Relaxed structures: Y2AuAg3

In Y2AuAg3, one Y atom in 8 (next to 6 Ag and 4 Au) was replaced by Ca or Sr. All runs used one cell of 24 atoms, in which the atoms and the lattice relaxed.

Y2AuAg3 (P4mm), relaxed in HISS:
{"group": "P4mm", "cell": {"a": 3.734, "c": 9.197}, "sites": [["Ag", "1a", 0, 0, 0.1792], ["Ag", "1b", 0.5, 0.5, 0.3345], ["Ag", "1b", 0.5, 0.5, 0.6746], ["Au", "1a", 0, 0, 0.8434], ["Y", "1a", 0, 0, 0.5094], ["Y", "1b", 0.5, 0.5, 0.9996]]}

Ca substituting for Y (next to 6 Ag and 4 Au) in Y2AuAg3 (P4mm), 1 in 8, relaxed in r2SCAN:
{"group": "I4mm", "cell": {"a": 7.458, "c": 18.274}, "sites": [["Ag", "2a", 0, 0, 0.1621], ["Ag", "2a", 0, 0, 0.3322], ["Ag", "2a", 0, 0, 0.664], ["Ag", "2a", 0, 0, 0.8324], ["Ag", "4b", 0, 0.5, 0.1635], ["Ag", "4b", 0, 0.5, 0.3329], ["Ag", "8c", 0.2482, 0.2482, 0.4099], ["Au", "8c", 0.2468, 0.2468, 0.5787], ["Ca", "2a", 0, 0, 0.9992], ["Y", "2a", 0, 0, 0.5], ["Y", "4b", 0, 0.5, 0.0004], ["Y", "8c", 0.2497, 0.2497, 0.2452]]}

Ca substituting for Y (next to 6 Ag and 4 Au) in Y2AuAg3 (P4mm), 1 in 8, relaxed in PBEsol:
{"group": "I4mm", "cell": {"a": 7.366, "c": 18.096}, "sites": [["Ag", "2a", 0, 0, 0.1617], ["Ag", "2a", 0, 0, 0.3322], ["Ag", "2a", 0, 0, 0.6636], ["Ag", "2a", 0, 0, 0.8323], ["Ag", "4b", 0, 0.5, 0.163], ["Ag", "4b", 0, 0.5, 0.3328], ["Ag", "8c", 0.2482, 0.2482, 0.4099], ["Au", "8c", 0.2468, 0.2468, 0.5794], ["Ca", "2a", 0, 0, 0.9988], ["Y", "2a", 0, 0, 0.4995], ["Y", "4b", 0, 0.5, 0.4999], ["Y", "8c", 0.2498, 0.2498, 0.2455]]}

Ca substituting for Y (next to 6 Ag and 4 Au) in Y2AuAg3 (P4mm), 1 in 8, relaxed in HISS:
{"group": "I4mm", "cell": {"a": 7.486, "c": 18.403}, "sites": [["Ag", "2a", 0, 0, 0.1615], ["Ag", "2a", 0, 0, 0.3322], ["Ag", "2a", 0, 0, 0.6634], ["Ag", "2a", 0, 0, 0.8321], ["Ag", "4b", 0, 0.5, 0.163], ["Ag", "4b", 0, 0.5, 0.3328], ["Ag", "8c", 0.2482, 0.2482, 0.4103], ["Au", "8c", 0.2463, 0.2463, 0.5789], ["Ca", "2a", 0, 0, 0.9993], ["Y", "2a", 0, 0, 0.5002], ["Y", "4b", 0, 0.5, 0.0007], ["Y", "8c", 0.2497, 0.2497, 0.2451]]}

Ca substituting for Y (next to 6 Ag and 4 Au) in Y2AuAg3 (P4mm), 1 in 8, relaxed in HSE06:
{"group": "I4mm", "cell": {"a": 7.489, "c": 18.368}, "sites": [["Ag", "2a", 0, 0, 0.1619], ["Ag", "2a", 0, 0, 0.332], ["Ag", "2a", 0, 0, 0.6638], ["Ag", "2a", 0, 0, 0.8319], ["Ag", "4b", 0, 0.5, 0.1632], ["Ag", "4b", 0, 0.5, 0.3326], ["Ag", "8c", 0.248, 0.248, 0.4103], ["Au", "8c", 0.2462, 0.2462, 0.5788], ["Ca", "2a", 0, 0, 0.9993], ["Y", "2a", 0, 0, 0.5001], ["Y", "4b", 0, 0.5, 0.0007], ["Y", "8c", 0.2497, 0.2497, 0.2451]]}

Sr substituting for Y (next to 6 Ag and 4 Au) in Y2AuAg3 (P4mm), 1 in 8, relaxed in r2SCAN:
{"group": "I4mm", "cell": {"a": 7.503, "c": 18.344}, "sites": [["Ag", "2a", 0, 0, 0.1645], ["Ag", "2a", 0, 0, 0.3305], ["Ag", "2a", 0, 0, 0.6651], ["Ag", "2a", 0, 0, 0.8294], ["Ag", "4b", 0, 0.5, 0.164], ["Ag", "4b", 0, 0.5, 0.3331], ["Ag", "8c", 0.242, 0.242, 0.4087], ["Au", "8c", 0.2414, 0.2414, 0.5798], ["Sr", "2a", 0, 0, 0.9981], ["Y", "2a", 0, 0, 0.4998], ["Y", "4b", 0, 0.5, 0.0012], ["Y", "8c", 0.2499, 0.2499, 0.2451]]}

Sr substituting for Y (next to 6 Ag and 4 Au) in Y2AuAg3 (P4mm), 1 in 8, relaxed in PBEsol:
{"group": "I4mm", "cell": {"a": 7.406, "c": 18.168}, "sites": [["Ag", "2a", 0, 0, 0.164], ["Ag", "2a", 0, 0, 0.3305], ["Ag", "2a", 0, 0, 0.6647], ["Ag", "2a", 0, 0, 0.8297], ["Ag", "4b", 0, 0.5, 0.1634], ["Ag", "4b", 0, 0.5, 0.333], ["Ag", "8c", 0.2426, 0.2426, 0.4088], ["Au", "8c", 0.2417, 0.2417, 0.5805], ["Sr", "2a", 0, 0, 0.998], ["Y", "2a", 0, 0, 0.4993], ["Y", "4b", 0, 0.5, 0.0005], ["Y", "8c", 0.2499, 0.2499, 0.2454]]}

Sr substituting for Y (next to 6 Ag and 4 Au) in Y2AuAg3 (P4mm), 1 in 8, relaxed in HISS:
{"group": "I4mm", "cell": {"a": 7.53, "c": 18.465}, "sites": [["Ag", "2a", 0, 0, 0.1637], ["Ag", "2a", 0, 0, 0.3305], ["Ag", "2a", 0, 0, 0.6646], ["Ag", "2a", 0, 0, 0.8296], ["Ag", "4b", 0, 0.5, 0.1634], ["Ag", "4b", 0, 0.5, 0.3329], ["Ag", "8c", 0.2425, 0.2425, 0.4092], ["Au", "8c", 0.2412, 0.2412, 0.5799], ["Sr", "2a", 0, 0, 0.9984], ["Y", "2a", 0, 0, 0.5001], ["Y", "4b", 0, 0.5, 0.0014], ["Y", "8c", 0.2498, 0.2498, 0.245]]}

Sr substituting for Y (next to 6 Ag and 4 Au) in Y2AuAg3 (P4mm), 1 in 8, relaxed in HSE06:
{"group": "I4mm", "cell": {"a": 7.533, "c": 18.434}, "sites": [["Ag", "2a", 0, 0, 0.1643], ["Ag", "2a", 0, 0, 0.3303], ["Ag", "2a", 0, 0, 0.6649], ["Ag", "2a", 0, 0, 0.8292], ["Ag", "4b", 0, 0.5, 0.1637], ["Ag", "4b", 0, 0.5, 0.3327], ["Ag", "8c", 0.2423, 0.2423, 0.4092], ["Au", "8c", 0.241, 0.241, 0.5798], ["Sr", "2a", 0, 0, 0.9984], ["Y", "2a", 0, 0, 0.5], ["Y", "4b", 0, 0.5, 0.0013], ["Y", "8c", 0.2499, 0.2499, 0.245]]}
